Crystal record: Hf4NiBi2 (I4/mcm)

The starting structure is that of Ti4CoBi2 (I4/mcm), with Co replaced by Ni, and Ti replaced by Hf.

Method
VASP relaxed the atoms and the lattice in PBE, with PBE PAW potentials (Ni_pv, Hf_pv, Bi), a 520 eV cutoff, Gaussian smearing of 0.1 eV and 6×6×6 k-points along the computed cell's own vectors. The spins are collinear and spin–orbit coupling is left out, so no moment has an orbital part. An atom's moment is the part within a sphere round it, so the atoms' moments needn't add up to the cell's.

Computing times, on virtual CPUs of a shared server
Method | k-points | Work | Runs | Total CPU time
PBE (VASP) | 6×6×6 | 1 cell of 14 atoms, relaxed | 6 | 9.1 h
A total includes any relaxation, mostly from another method's geometry, and further runs for band edges, spin states, other properties or references, whose cells and meshes can differ.

The PBE formation energy is against the pure elements, each relaxed by the same method, and has no fitted corrections. In a test on known compounds, such values lay typically 0.05 eV per atom from measured enthalpies, and over 0.18 in one case of ten. It doesn't show whether the crystal is stable against other compounds.

Structure
The crystal is tetragonal (I4/mcm). Its 14-atom cell in extended XYZ format, in Å:
14
Lattice="-5.5809 5.5809 2.5404 5.5809 -5.5809 2.5404 5.5809 5.5809 -2.5404" pbc="T T T"
Ni 0 0 1.27
Ni 0 0 3.811
Hf -0.923 2.205 2.54
Hf 2.205 0.923 2.54
Hf 8.957 0.923 0
Hf -3.376 4.658 2.54
Hf 0.923 2.205 0
Hf 4.658 3.376 2.54
Hf 6.504 3.376 0
Hf 3.376 4.658 0
Bi 4.043 1.538 0
Bi 4.043 -1.538 2.54
Bi 1.538 7.118 0
Bi 1.538 4.043 2.54

Spin moments in μB, in the same order of atoms:
PBE: 0.00 0.00 0.00 0.00 0.00 0.00 0.00 0.00 0.00 0.00 0.00 0.00 0.00 0.00

Results
Property | Method and value
Net spin moment of the 14-atom cell | PBE gives 0.00 μB
Formation energy | PBE gives −0.273 eV/atom
Volume | PBE gives 22.61 Å³ per atom

In PBE the state given has no atom with a moment of 0.1 μB or more, and no gap or one of under 0.1 eV. Its spins started with sizes of 1.5 μB on Ni. The crystal was first relaxed from a start with parallel spins, and two other patterns of signs were then tried at that geometry. Both ended with much the same moments as the first. An order that wasn't tried may lie lower. The relaxation kept the symmetry of the atoms and their starting spins. Any distortions of under 0.02 Å were then averaged out.